Relaxed structures: Ga4As3N

In Ga4As3N, one As atom in 12 was replaced by P, Ge or Se. All runs used one cell of 32 atoms, in which the atoms and the lattice relaxed.

P substituting for As in Ga4As3N (P-43m), 1 in 12, relaxed in PBEsol (VASP):
{"group": "I-42m", "cell": {"a": 10.712, "c": 10.721}, "sites": [["As", "2b", 0, 0, 0.5], ["As", "4c", 0, 0.5, 0], ["As", "16j", 0.0001, 0.2491, 0.75], ["Ga", "8i", 0.135, 0.135, 0.8914], ["Ga", "8i", 0.1405, 0.1405, 0.3899], ["Ga", "16j", 0.139, 0.3603, 0.1114], ["N", "8i", 0.2481, 0.2481, 0.0003], ["P", "2a", 0, 0, 0]]}

Ge substituting for As in Ga4As3N (P-43m), 1 in 12, relaxed in PBEsol (VASP):
{"group": "I-42m", "cell": {"a": 10.802, "c": 10.638}, "sites": [["As", "2b", 0, 0, 0.5], ["As", "4c", 0, 0.5, 0], ["As", "16j", 0.0001, 0.2481, 0.7533], ["Ga", "8i", 0.1373, 0.1373, 0.3881], ["Ga", "8i", 0.143, 0.143, 0.8976], ["Ga", "16j", 0.1377, 0.3594, 0.6119], ["Ge", "2a", 0, 0, 0], ["N", "8i", 0.246, 0.246, 0.5013]]}

Se substituting for As in Ga4As3N (P-43m), 1 in 12, relaxed in PBEsol (VASP):
{"group": "I-42m", "cell": {"a": 10.801, "c": 10.692}, "sites": [["As", "2b", 0, 0, 0.5], ["As", "4c", 0, 0.5, 0], ["As", "16j", 0.001, 0.2501, 0.2484], ["Ga", "8i", 0.1377, 0.1377, 0.3886], ["Ga", "8i", 0.1451, 0.1451, 0.8868], ["Ga", "16j", 0.138, 0.3601, 0.6106], ["N", "8i", 0.2487, 0.2487, 0.5006], ["Se", "2a", 0, 0, 0]]}
